Relaxed structures: Hf4C2SbAs

In Hf4C2SbAs, one Hf atom in 16 (site 1 of 2) was replaced by Ti, Zr or Nb. All runs used one cell of 32 atoms, in which the atoms and the lattice relaxed.

Hf4C2SbAs (P-6m2), relaxed in PBEsol (our DFT code):
{"group": "P-6m2", "cell": {"a": 3.372, "c": 13.138}, "sites": [["As", "1f", "2/3", "1/3", 0.5], ["C", "2h", "1/3", "2/3", 0.2627], ["Hf", "2g", 0, 0, 0.356], ["Hf", "2i", "2/3", "1/3", 0.1719], ["Sb", "1a", 0, 0, 0]]}

Hf4C2SbAs (P-6m2), relaxed in BEEF-vdW (VASP):
{"group": "P-6m2", "cell": {"a": 3.41, "c": 13.277}, "sites": [["As", "1d", "1/3", "2/3", 0.5], ["C", "2i", "2/3", "1/3", 0.2631], ["Hf", "2g", 0, 0, 0.3558], ["Hf", "2h", "1/3", "2/3", 0.1729], ["Sb", "1a", 0, 0, 0]]}

Hf4C2SbAs (P-6m2), relaxed in r2SCAN+SOC (our DFT code):
{"group": "P-6m2", "cell": {"a": 3.419, "c": 13.06}, "sites": [["As", "1d", "1/3", "2/3", 0.5], ["C", "2i", "2/3", "1/3", 0.2631], ["Hf", "2g", 0, 0, 0.3575], ["Hf", "2h", "1/3", "2/3", 0.1716], ["Sb", "1a", 0, 0, 0]]}

Hf4C2SbAs (P-6m2), relaxed in HSE06 (our DFT code):
{"group": "P-6m2", "cell": {"a": 3.408, "c": 13.134}, "sites": [["As", "1d", "1/3", "2/3", 0.5], ["C", "2i", "2/3", "1/3", 0.2632], ["Hf", "2g", 0, 0, 0.3572], ["Hf", "2h", "1/3", "2/3", 0.172], ["Sb", "1a", 0, 0, 0]]}

Ti substituting for Hf (site 1 of 2) in Hf4C2SbAs (P-6m2), 1 in 16, relaxed in r2SCAN (our DFT code):
{"group": "P3m1", "cell": {"a": 6.808, "c": 13.088}, "sites": [["As", "1c", "2/3", "1/3", 0.4998], ["As", "3d", 0.1626, 0.3252, 0.4974], ["C", "1b", "1/3", "2/3", 0.2642], ["C", "1b", "1/3", "2/3", 0.7359], ["C", "3d", 0.3298, 0.1649, 0.2649], ["C", "3d", 0.3343, 0.1671, 0.7365], ["Hf", "1a", 0, 0, 0.6436], ["Hf", "1c", "2/3", "1/3", 0.1733], ["Hf", "1c", "2/3", "1/3", 0.8279], ["Hf", "3d", 0.0004, 0.5002, 0.6416], ["Hf", "3d", 0.1654, 0.3309, 0.1737], ["Hf", "3d", 0.1668, 0.3337, 0.8279], ["Hf", "3d", 0.5001, 0.0002, 0.3578], ["Sb", "1a", 0, 0, 0.0003], ["Sb", "3d", 0.5, 0.0001, 0.0008], ["Ti", "1a", 0, 0, 0.3536]]}

Ti substituting for Hf (site 1 of 2) in Hf4C2SbAs (P-6m2), 1 in 16, relaxed in PBEsol (our DFT code):
{"group": "P3m1", "cell": {"a": 6.721, "c": 13.11}, "sites": [["As", "1c", "2/3", "1/3", 0.4996], ["As", "3d", 0.162, 0.324, 0.4973], ["C", "1b", "1/3", "2/3", 0.2636], ["C", "1b", "1/3", "2/3", 0.7364], ["C", "3d", 0.3294, 0.1647, 0.2648], ["C", "3d", 0.3344, 0.1672, 0.7369], ["Hf", "1a", 0, 0, 0.6448], ["Hf", "1c", "2/3", "1/3", 0.1735], ["Hf", "1c", "2/3", "1/3", 0.828], ["Hf", "3d", 0.0001, 0.5, 0.3568], ["Hf", "3d", 0.0005, 0.5002, 0.6424], ["Hf", "3d", 0.1655, 0.3311, 0.1735], ["Hf", "3d", 0.1669, 0.3338, 0.828], ["Sb", "1a", 0, 0, 0.0002], ["Sb", "3d", 0.5001, 0.0002, 0.0009], ["Ti", "1a", 0, 0, 0.3523]]}

Ti substituting for Hf (site 1 of 2) in Hf4C2SbAs (P-6m2), 1 in 16, relaxed in BEEF-vdW (VASP):
{"group": "P3m1", "cell": {"a": 6.798, "c": 13.247}, "sites": [["As", "1c", "2/3", "1/3", 0.4997], ["As", "3d", 0.1622, 0.3245, 0.4973], ["C", "1b", "1/3", "2/3", 0.264], ["C", "1b", "1/3", "2/3", 0.736], ["C", "3d", 0.33, 0.165, 0.265], ["C", "3d", 0.3344, 0.1672, 0.7366], ["Hf", "1a", 0, 0, 0.645], ["Hf", "1c", "2/3", "1/3", 0.1742], ["Hf", "1c", "2/3", "1/3", 0.8271], ["Hf", "3d", 0.0005, 0.5002, 0.6427], ["Hf", "3d", 0.1654, 0.3309, 0.1744], ["Hf", "3d", 0.1669, 0.3338, 0.8271], ["Hf", "3d", 0.5, 0.0001, 0.3566], ["Sb", "1a", 0, 0, 0.0003], ["Sb", "3d", 0.5001, 0.0001, 0.0008], ["Ti", "1a", 0, 0, 0.3522]]}

Ti substituting for Hf (site 1 of 2) in Hf4C2SbAs (P-6m2), 1 in 16, relaxed in r2SCAN+SOC (our DFT code):
{"group": "P3m1", "cell": {"a": 6.81, "c": 13.055}, "sites": [["As", "1c", "2/3", "1/3", 0.4998], ["As", "3d", 0.1627, 0.3254, 0.4974], ["C", "1b", "1/3", "2/3", 0.2641], ["C", "1b", "1/3", "2/3", 0.7359], ["C", "3d", 0.33, 0.165, 0.2648], ["C", "3d", 0.3342, 0.1671, 0.7365], ["Hf", "1a", 0, 0, 0.6433], ["Hf", "1c", "2/3", "1/3", 0.1731], ["Hf", "1c", "2/3", "1/3", 0.8282], ["Hf", "3d", 0.0004, 0.5002, 0.6414], ["Hf", "3d", 0.1654, 0.3308, 0.1734], ["Hf", "3d", 0.1668, 0.3337, 0.8281], ["Hf", "3d", 0.5001, 0.0002, 0.358], ["Sb", "1a", 0, 0, 0.0003], ["Sb", "3d", 0.5, 0, 0.0008], ["Ti", "1a", 0, 0, 0.3541]]}

Ti substituting for Hf (site 1 of 2) in Hf4C2SbAs (P-6m2), 1 in 16, relaxed in HSE06 (our DFT code):
{"group": "P3m1", "cell": {"a": 6.783, "c": 13.129}, "sites": [["As", "1c", "2/3", "1/3", 0.4997], ["As", "3d", 0.1618, 0.3237, 0.497], ["C", "1b", "1/3", "2/3", 0.2643], ["C", "1b", "1/3", "2/3", 0.7357], ["C", "3d", 0.3283, 0.1641, 0.2653], ["C", "3d", 0.3344, 0.1672, 0.7365], ["Hf", "1a", 0, 0, 0.644], ["Hf", "1c", "2/3", "1/3", 0.1739], ["Hf", "1c", "2/3", "1/3", 0.8277], ["Hf", "3d", 0, 0.5, 0.3577], ["Hf", "3d", 0.0004, 0.5002, 0.6416], ["Hf", "3d", 0.1656, 0.3312, 0.1738], ["Hf", "3d", 0.1669, 0.3339, 0.8277], ["Sb", "1a", 0, 0, 0.0003], ["Sb", "3d", 0.5003, 0.0006, 0.0009], ["Ti", "1a", 0, 0, 0.3527]]}

Zr substituting for Hf (site 1 of 2) in Hf4C2SbAs (P-6m2), 1 in 16, relaxed in r2SCAN (our DFT code):
{"group": "P3m1", "cell": {"a": 6.844, "c": 13.097}, "sites": [["As", "1c", "2/3", "1/3", 0.5], ["As", "3d", 0.1675, 0.3351, 0.5007], ["C", "1b", "1/3", "2/3", 0.2628], ["C", "1b", "1/3", "2/3", 0.7371], ["C", "3d", 0.3331, 0.1665, 0.7371], ["C", "3d", 0.3367, 0.1683, 0.262], ["Hf", "1a", 0, 0, 0.6425], ["Hf", "1c", "2/3", "1/3", 0.171], ["Hf", "1c", "2/3", "1/3", 0.8284], ["Hf", "3d", 0.1664, 0.3329, 0.1718], ["Hf", "3d", 0.1666, 0.3333, 0.8282], ["Hf", "3d", 0.5001, 0.0001, 0.6431], ["Hf", "3d", 0.5001, 0.0002, 0.3571], ["Sb", "1a", 0, 0, 0], ["Sb", "3d", 0.0007, 0.5004, 0.9998], ["Zr", "1a", 0, 0, 0.3583]]}

Zr substituting for Hf (site 1 of 2) in Hf4C2SbAs (P-6m2), 1 in 16, relaxed in PBEsol (our DFT code):
{"group": "P3m1", "cell": {"a": 6.749, "c": 13.151}, "sites": [["As", "1c", "2/3", "1/3", 0.5], ["As", "3d", 0.1676, 0.3351, 0.5006], ["C", "1b", "1/3", "2/3", 0.2624], ["C", "1b", "1/3", "2/3", 0.7376], ["C", "3d", 0.3331, 0.1665, 0.7376], ["C", "3d", 0.336, 0.168, 0.2616], ["Hf", "1a", 0, 0, 0.644], ["Hf", "1c", "2/3", "1/3", 0.171], ["Hf", "1c", "2/3", "1/3", 0.8283], ["Hf", "3d", 0.1665, 0.333, 0.1719], ["Hf", "3d", 0.1666, 0.3332, 0.8282], ["Hf", "3d", 0.5, 0.0001, 0.6445], ["Hf", "3d", 0.5001, 0.0003, 0.3556], ["Sb", "1a", 0, 0, 0], ["Sb", "3d", 0.0005, 0.5003, 0.9999], ["Zr", "1a", 0, 0, 0.3569]]}

Zr substituting for Hf (site 1 of 2) in Hf4C2SbAs (P-6m2), 1 in 16, relaxed in BEEF-vdW (VASP):
{"group": "P3m1", "cell": {"a": 6.825, "c": 13.289}, "sites": [["As", "1c", "2/3", "1/3", 0.5], ["As", "3d", 0.1675, 0.3351, 0.5007], ["C", "1b", "1/3", "2/3", 0.2628], ["C", "1b", "1/3", "2/3", 0.7372], ["C", "3d", 0.3331, 0.1665, 0.7372], ["C", "3d", 0.3364, 0.1682, 0.2619], ["Hf", "1a", 0, 0, 0.6441], ["Hf", "1c", "2/3", "1/3", 0.172], ["Hf", "1c", "2/3", "1/3", 0.8274], ["Hf", "3d", 0.1665, 0.333, 0.1728], ["Hf", "3d", 0.1666, 0.3332, 0.8273], ["Hf", "3d", 0.5, 0.0001, 0.6447], ["Hf", "3d", 0.5001, 0.0003, 0.3555], ["Sb", "1a", 0, 0, 0], ["Sb", "3d", 0.0005, 0.5003, 0.9999], ["Zr", "1a", 0, 0, 0.3568]]}

Zr substituting for Hf (site 1 of 2) in Hf4C2SbAs (P-6m2), 1 in 16, relaxed in r2SCAN+SOC (our DFT code):
{"group": "P3m1", "cell": {"a": 6.846, "c": 13.07}, "sites": [["As", "1c", "2/3", "1/3", 0.5], ["As", "3d", 0.1676, 0.3351, 0.5008], ["C", "1b", "1/3", "2/3", 0.2627], ["C", "1b", "1/3", "2/3", 0.7372], ["C", "3d", 0.333, 0.1665, 0.7373], ["C", "3d", 0.3368, 0.1684, 0.2618], ["Hf", "1a", 0, 0, 0.6425], ["Hf", "1c", "2/3", "1/3", 0.1707], ["Hf", "1c", "2/3", "1/3", 0.8286], ["Hf", "3d", 0.1665, 0.3329, 0.1716], ["Hf", "3d", 0.1666, 0.3333, 0.8285], ["Hf", "3d", 0.5001, 0.0001, 0.643], ["Hf", "3d", 0.5001, 0.0002, 0.3572], ["Sb", "1a", 0, 0, 0], ["Sb", "3d", 0.0007, 0.5003, 0.9998], ["Zr", "1a", 0, 0, 0.3584]]}

Zr substituting for Hf (site 1 of 2) in Hf4C2SbAs (P-6m2), 1 in 16, relaxed in HSE06 (our DFT code):
{"group": "P3m1", "cell": {"a": 6.822, "c": 13.139}, "sites": [["As", "1c", "2/3", "1/3", 0.5], ["As", "3d", 0.1672, 0.3345, 0.5005], ["C", "1b", "1/3", "2/3", 0.2629], ["C", "1b", "1/3", "2/3", 0.7369], ["C", "3d", 0.3331, 0.1666, 0.737], ["C", "3d", 0.3358, 0.1679, 0.2623], ["Hf", "1a", 0, 0, 0.6426], ["Hf", "1c", "2/3", "1/3", 0.1714], ["Hf", "1c", "2/3", "1/3", 0.8281], ["Hf", "3d", 0.1664, 0.3329, 0.1721], ["Hf", "3d", 0.1666, 0.3333, 0.828], ["Hf", "3d", 0.5, 0.0001, 0.6431], ["Hf", "3d", 0.5001, 0.0002, 0.3571], ["Sb", "1a", 0, 0, 0], ["Sb", "3d", 0.0006, 0.5003, 0.9999], ["Zr", "1a", 0, 0, 0.3579]]}

Nb substituting for Hf (site 1 of 2) in Hf4C2SbAs (P-6m2), 1 in 16, relaxed in r2SCAN (our DFT code) (doubtful):
{"group": "P3m1", "cell": {"a": 6.822, "c": 13.082}, "sites": [["As", "1c", "2/3", "1/3", 0.4993], ["As", "3d", 0.1639, 0.3279, 0.4981], ["C", "1b", "1/3", "2/3", 0.2633], ["C", "1b", "1/3", "2/3", 0.7356], ["C", "3d", 0.3337, 0.1669, 0.7369], ["C", "3d", 0.3343, 0.1671, 0.264], ["Hf", "1a", 0, 0, 0.6432], ["Hf", "1c", "2/3", "1/3", 0.1741], ["Hf", "1c", "2/3", "1/3", 0.828], ["Hf", "3d", 0.0004, 0.5002, 0.358], ["Hf", "3d", 0.1654, 0.3307, 0.1738], ["Hf", "3d", 0.1669, 0.3338, 0.8277], ["Hf", "3d", 0.5003, 0.0005, 0.6418], ["Nb", "1a", 0, 0, 0.3535], ["Sb", "1a", 0, 0, 0.0004], ["Sb", "3d", 0.0005, 0.5002, 0.0006]]}

Nb substituting for Hf (site 1 of 2) in Hf4C2SbAs (P-6m2), 1 in 16, relaxed in PBEsol (our DFT code):
{"group": "P3m1", "cell": {"a": 6.732, "c": 13.111}, "sites": [["As", "1c", "2/3", "1/3", 0.4993], ["As", "3d", 0.1637, 0.3274, 0.498], ["C", "1b", "1/3", "2/3", 0.2626], ["C", "1b", "1/3", "2/3", 0.7366], ["C", "3d", 0.3329, 0.1664, 0.2637], ["C", "3d", 0.3339, 0.1669, 0.7375], ["Hf", "1a", 0, 0, 0.6449], ["Hf", "1c", "2/3", "1/3", 0.1736], ["Hf", "1c", "2/3", "1/3", 0.8283], ["Hf", "3d", 0.0005, 0.5003, 0.3565], ["Hf", "3d", 0.1657, 0.3314, 0.173], ["Hf", "3d", 0.1669, 0.3338, 0.8282], ["Hf", "3d", 0.5001, 0.0003, 0.6432], ["Nb", "1a", 0, 0, 0.3522], ["Sb", "1a", 0, 0, 0.0004], ["Sb", "3d", 0.0002, 0.5001, 0.0007]]}

Nb substituting for Hf (site 1 of 2) in Hf4C2SbAs (P-6m2), 1 in 16, relaxed in BEEF-vdW (VASP):
{"group": "P3m1", "cell": {"a": 6.807, "c": 13.249}, "sites": [["As", "1c", "2/3", "1/3", 0.4993], ["As", "3d", 0.1637, 0.3275, 0.498], ["C", "1b", "1/3", "2/3", 0.263], ["C", "1b", "1/3", "2/3", 0.7361], ["C", "3d", 0.3338, 0.1669, 0.2638], ["C", "3d", 0.3339, 0.167, 0.7371], ["Hf", "1a", 0, 0, 0.6452], ["Hf", "1c", "2/3", "1/3", 0.1744], ["Hf", "1c", "2/3", "1/3", 0.8274], ["Hf", "3d", 0.0005, 0.5002, 0.3563], ["Hf", "3d", 0.1655, 0.331, 0.174], ["Hf", "3d", 0.1669, 0.3338, 0.8272], ["Hf", "3d", 0.5002, 0.0004, 0.6435], ["Nb", "1a", 0, 0, 0.3519], ["Sb", "1a", 0, 0, 0.0004], ["Sb", "3d", 0.0004, 0.5002, 0.0007]]}

Nb substituting for Hf (site 1 of 2) in Hf4C2SbAs (P-6m2), 1 in 16, relaxed in r2SCAN+SOC (our DFT code):
{"group": "P3m1", "cell": {"a": 6.821, "c": 13.055}, "sites": [["As", "1c", "2/3", "1/3", 0.4993], ["As", "3d", 0.1639, 0.3279, 0.4981], ["C", "1b", "1/3", "2/3", 0.2631], ["C", "1b", "1/3", "2/3", 0.7358], ["C", "3d", 0.3336, 0.1668, 0.7371], ["C", "3d", 0.3344, 0.1672, 0.2638], ["Hf", "1a", 0, 0, 0.6432], ["Hf", "1c", "2/3", "1/3", 0.1738], ["Hf", "1c", "2/3", "1/3", 0.8283], ["Hf", "3d", 0.0004, 0.5002, 0.358], ["Hf", "3d", 0.1654, 0.3308, 0.1735], ["Hf", "3d", 0.1669, 0.3338, 0.828], ["Hf", "3d", 0.5003, 0.0006, 0.6418], ["Nb", "1a", 0, 0, 0.3535], ["Sb", "1a", 0, 0, 0.0004], ["Sb", "3d", 0.0004, 0.5002, 0.0006]]}

Nb substituting for Hf (site 1 of 2) in Hf4C2SbAs (P-6m2), 1 in 16, relaxed in HSE06 (our DFT code):
{"group": "P3m1", "cell": {"a": 6.799, "c": 13.116}, "sites": [["As", "1c", "2/3", "1/3", 0.4992], ["As", "3d", 0.1634, 0.3267, 0.4977], ["C", "1b", "1/3", "2/3", 0.2633], ["C", "1b", "1/3", "2/3", 0.7355], ["C", "3d", 0.3333, 0.1667, 0.2643], ["C", "3d", 0.3337, 0.1669, 0.7369], ["Hf", "1a", 0, 0, 0.6434], ["Hf", "1c", "2/3", "1/3", 0.1747], ["Hf", "1c", "2/3", "1/3", 0.8278], ["Hf", "3d", 0.0005, 0.5002, 0.358], ["Hf", "3d", 0.1653, 0.3306, 0.174], ["Hf", "3d", 0.1669, 0.3339, 0.8275], ["Hf", "3d", 0.5003, 0.0005, 0.6417], ["Nb", "1a", 0, 0, 0.353], ["Sb", "1a", 0, 0, 0.0005], ["Sb", "3d", 0.0003, 0.5001, 0.0007]]}
